Relaxed structures: ScZrZn2

The outermost plane of Sc on both faces of a (010) film of ScZrZn2 was replaced by Li, Y or Lu. The film has 24 atoms in its cell. They relaxed, at the in-plane lattice that an earlier step gave it.

A (010) film of ScZrZn2, about 14 Å thick ({110} on the underlying cubic axes), relaxed in PBEsol:
24
Lattice="4.6447 0 0 0 6.6082 0 0 0 24.668" pbc="T T F"
Sc 1.161 0 6.457
Zn 3.484 1.755 6.571
Zr 1.161 3.304 6.592
Zn 3.484 4.854 6.571
Zr 3.484 0 8.841
Zn 1.161 1.656 8.832
Zn 1.161 4.952 8.832
Sc 3.484 3.304 8.927
Zr 1.161 0 11.149
Zn 3.484 1.659 11.198
Sc 1.161 3.304 11.156
Zn 3.484 4.949 11.198
Sc 3.484 0 13.512
Zn 1.161 1.645 13.47
Zr 3.484 3.304 13.519
Zn 1.161 4.963 13.47
Sc 1.161 0 15.741
Zn 3.484 1.648 15.836
Zr 1.161 3.304 15.827
Zn 3.484 4.96 15.836
Zr 3.484 0 18.076
Zn 1.161 1.55 18.097
Zn 1.161 5.059 18.097
Sc 3.484 3.304 18.211

A (010) film of ScZrZn2, about 14 Å thick ({110} on the underlying cubic axes), relaxed in r2SCAN:
24
Lattice="4.6447 0 0 0 6.6082 0 0 0 24.668" pbc="T T F"
Sc 1.161 0 6.323
Zn 3.484 1.754 6.498
Zr 1.161 3.304 6.491
Zn 3.484 4.854 6.498
Zr 3.484 0 8.795
Zn 1.161 1.648 8.762
Zn 1.161 4.961 8.762
Sc 3.484 3.304 8.886
Zr 1.161 0 11.135
Sc 1.161 3.304 11.125
Zn 3.484 1.657 11.191
Zn 3.484 4.951 11.191
Sc 3.484 0 13.543
Zn 1.161 1.647 13.477
Zr 3.484 3.304 13.533
Zn 1.161 4.961 13.477
Sc 1.161 0 15.782
Zn 3.484 1.657 15.906
Zr 1.161 3.304 15.873
Zn 3.484 4.952 15.906
Zr 3.484 0 18.177
Zn 1.161 1.55 18.17
Zn 1.161 5.058 18.17
Sc 3.484 3.304 18.345

A (010) film of ScZrZn2, about 14 Å thick ({110} on the underlying cubic axes), with Li for the outermost Sc, relaxed in PBEsol:
24
Lattice="4.6447 0 0 0 6.6082 0 0 0 24.7521" pbc="T T F"
Li 1.161 0 6.491
Zn 3.484 1.694 6.66
Zn 3.484 4.914 6.66
Zr 1.161 3.304 6.789
Zr 3.484 0 8.853
Zn 1.161 1.553 8.861
Zn 1.161 5.056 8.861
Sc 3.484 3.304 8.965
Sc 1.161 3.304 11.136
Zr 1.161 0 11.249
Zn 3.484 1.619 11.241
Zn 3.484 4.989 11.241
Zn 1.161 1.685 13.511
Zr 3.484 3.304 13.503
Zn 1.161 4.923 13.511
Sc 3.484 0 13.616
Sc 1.161 0 15.787
Zn 3.484 1.752 15.892
Zr 1.161 3.304 15.9
Zn 3.484 4.857 15.892
Zr 3.484 0 17.963
Zn 1.161 1.61 18.092
Zn 1.161 4.998 18.092
Li 3.484 3.304 18.261

A (010) film of ScZrZn2, about 14 Å thick ({110} on the underlying cubic axes), with Li for the outermost Sc, relaxed in r2SCAN:
24
Lattice="4.6447 0 0 0 6.6082 0 0 0 24.7521" pbc="T T F"
Li 1.161 0 6.4
Zn 3.484 1.693 6.579
Zn 3.484 4.915 6.579
Zr 1.161 3.304 6.696
Zr 3.484 0 8.79
Zn 1.161 1.567 8.81
Zn 1.161 5.041 8.81
Sc 3.484 3.304 8.923
Sc 1.161 3.304 11.129
Zr 1.161 0 11.213
Zn 3.484 1.623 11.224
Zn 3.484 4.986 11.224
Zn 1.161 1.681 13.528
Zr 3.484 3.304 13.539
Zn 1.161 4.927 13.528
Sc 3.484 0 13.623
Sc 1.161 0 15.829
Zn 3.484 1.737 15.943
Zn 3.484 4.871 15.943
Zr 1.161 3.304 15.962
Zr 3.484 0 18.056
Zn 1.161 1.611 18.173
Zn 1.161 4.997 18.173
Li 3.484 3.304 18.353

A (010) film of ScZrZn2, about 14 Å thick ({110} on the underlying cubic axes), with Y for the outermost Sc, relaxed in PBEsol:
24
Lattice="4.6447 0 0 0 6.6082 0 0 0 24.7521" pbc="T T F"
Y 1.161 0 6.223
Zn 3.484 1.84 6.64
Zr 1.161 3.304 6.63
Zn 3.484 4.769 6.64
Zn 1.161 1.631 8.843
Zn 1.161 4.977 8.843
Zr 3.484 0 8.875
Sc 3.484 3.304 9.009
Zr 1.161 0 11.194
Sc 1.161 3.304 11.172
Zn 3.484 1.639 11.261
Zn 3.484 4.969 11.261
Zn 1.161 1.665 13.491
Zn 1.161 4.943 13.491
Sc 3.484 0 13.58
Zr 3.484 3.304 13.558
Sc 1.161 0 15.743
Zn 3.484 1.673 15.909
Zr 1.161 3.304 15.877
Zn 3.484 4.935 15.909
Zr 3.484 0 18.122
Zn 1.161 1.464 18.112
Zn 1.161 5.144 18.112
Y 3.484 3.304 18.529

A (010) film of ScZrZn2, about 14 Å thick ({110} on the underlying cubic axes), with Y for the outermost Sc, relaxed in r2SCAN:
24
Lattice="4.6447 0 0 0 6.6082 0 0 0 24.7521" pbc="T T F"
Y 1.161 0 6.079
Zr 1.161 3.304 6.542
Zn 3.484 1.838 6.568
Zn 3.484 4.77 6.568
Zr 3.484 0 8.826
Zn 1.161 1.623 8.777
Zn 1.161 4.985 8.777
Sc 3.484 3.304 8.963
Sc 1.161 3.304 11.143
Zr 1.161 0 11.178
Zn 3.484 1.64 11.252
Zn 3.484 4.968 11.252
Zn 1.161 1.664 13.501
Zn 1.161 4.944 13.501
Sc 3.484 0 13.609
Zr 3.484 3.304 13.575
Sc 1.161 0 15.789
Zr 1.161 3.304 15.926
Zn 3.484 1.681 15.975
Zn 3.484 4.927 15.975
Zr 3.484 0 18.211
Zn 1.161 1.466 18.184
Zn 1.161 5.142 18.184
Y 3.484 3.304 18.673

A (010) film of ScZrZn2, about 14 Å thick ({110} on the underlying cubic axes), with Lu for the outermost Sc, relaxed in PBEsol:
24
Lattice="4.6447 0 0 0 6.6082 0 0 0 24.7521" pbc="T T F"
Lu 1.161 0 6.345
Zn 3.484 1.819 6.603
Zn 3.484 4.789 6.603
Zr 1.161 3.304 6.651
Zr 3.484 0 8.859
Zn 1.161 1.641 8.882
Zn 1.161 4.967 8.882
Sc 3.484 3.304 8.989
Zr 1.161 0 11.207
Zn 3.484 1.64 11.234
Sc 1.161 3.304 11.192
Zn 3.484 4.968 11.234
Zn 1.161 1.664 13.518
Zr 3.484 3.304 13.546
Zn 1.161 4.944 13.518
Sc 3.484 0 13.561
Sc 1.161 0 15.763
Zn 3.484 1.663 15.871
Zr 1.161 3.304 15.894
Zn 3.484 4.945 15.871
Zr 3.484 0 18.101
Zn 1.161 1.485 18.15
Zn 1.161 5.123 18.15
Lu 3.484 3.304 18.407

A (010) film of ScZrZn2, about 14 Å thick ({110} on the underlying cubic axes), with Lu for the outermost Sc, relaxed in r2SCAN:
24
Lattice="4.6447 0 0 0 6.6082 0 0 0 24.7521" pbc="T T F"
Lu 1.161 0 6.21
Zn 3.484 1.815 6.53
Zn 3.484 4.793 6.53
Zr 1.161 3.304 6.556
Zr 3.484 0 8.814
Zn 1.161 1.633 8.814
Zn 1.161 4.975 8.814
Sc 3.484 3.304 8.944
Zr 1.161 0 11.19
Zn 3.484 1.643 11.226
Sc 1.161 3.304 11.163
Zn 3.484 4.965 11.226
Zn 1.161 1.661 13.526
Zn 1.161 4.947 13.526
Sc 3.484 0 13.59
Zr 3.484 3.304 13.563
Sc 1.161 0 15.808
Zn 3.484 1.671 15.938
Zr 1.161 3.304 15.938
Zn 3.484 4.937 15.938
Zr 3.484 0 18.196
Zn 1.161 1.489 18.222
Zn 1.161 5.119 18.222
Lu 3.484 3.304 18.542
